Fe8GaSn5Ge2 (I4/mmm)

This crystal was modelled from Fe4Al3Ge (P4/mmm) by replacing Al by Ga, then replacing 83.3% of the Ga by Sn in an ordered pattern.

PBEsol: plane-wave DFT, gave the structure
MACE-MPA-0: machine-learned potential, relaxed for itself
r2SCAN: meta-GGA DFT, relaxed for itself

Computing times, on virtual CPUs of a shared AMD EPYC server
Method | k-points | One run
PBEsol | 8×8×8 | 2.2 min on 1 CPU
r2SCAN | 8×8×8 | 60 s on 2 CPUs
MACE-MPA-0 | n/a | under 1 s on 1 CPU
One run is the wall time to compute the 16-atom cell from scratch, at fixed geometry with those k-points, plus any analysis of its bands, orbitals and charges, which differs between methods.

The properties listed below are for a state with no moment on Fe. The density of states is a broadened average over interpolated bands, and can be 20% or more from the value at the Fermi level itself.

The crystal is tetragonal (I4/mmm). Its primitive cell in POSCAR format:
Fe8GaSn5Ge2
1.0
-2.9908 2.9908 0
-2.9908 -2.9908 0
2.9908 0 12.0752
Ga Sn Fe Ge
1 5 8 2
Direct
0 0.5 0
0.5 0 0
0.1252 0.6252 0.2503
0.6274 0.1274 0.2548
0.3726 0.8726 0.7452
0.8748 0.3748 0.7497
0.0617 0.0617 0.1234
0.5617 0.5617 0.1234
0.4383 0.4383 0.8766
0.9383 0.9383 0.8766
0.1941 0.1941 0.3882
0.6941 0.6941 0.3882
0.3059 0.3059 0.6118
0.8059 0.8059 0.6118
0.2494 0.7494 0.4988
0.7506 0.2506 0.5012

At 0 K, MACE-MPA-0 finds a vibration that is very soft or unstable. In PBEsol it is unstable against its elements.

Method | Formation energy (eV/atom) | Volume per atom (Å³) | Bulk modulus (GPa) | Density of states within 0.4 eV of E_F (states/eV per atom)
PBEsol | 0.114 | 13.50 | n/a | 0.77
MACE-MPA-0 | 0.223 | 14.78 | 64 | n/a
r2SCAN | 0.520 | 13.59 | n/a | 0.46

It has no band gap in PBEsol, and the states at the Fermi level are mainly Fe d.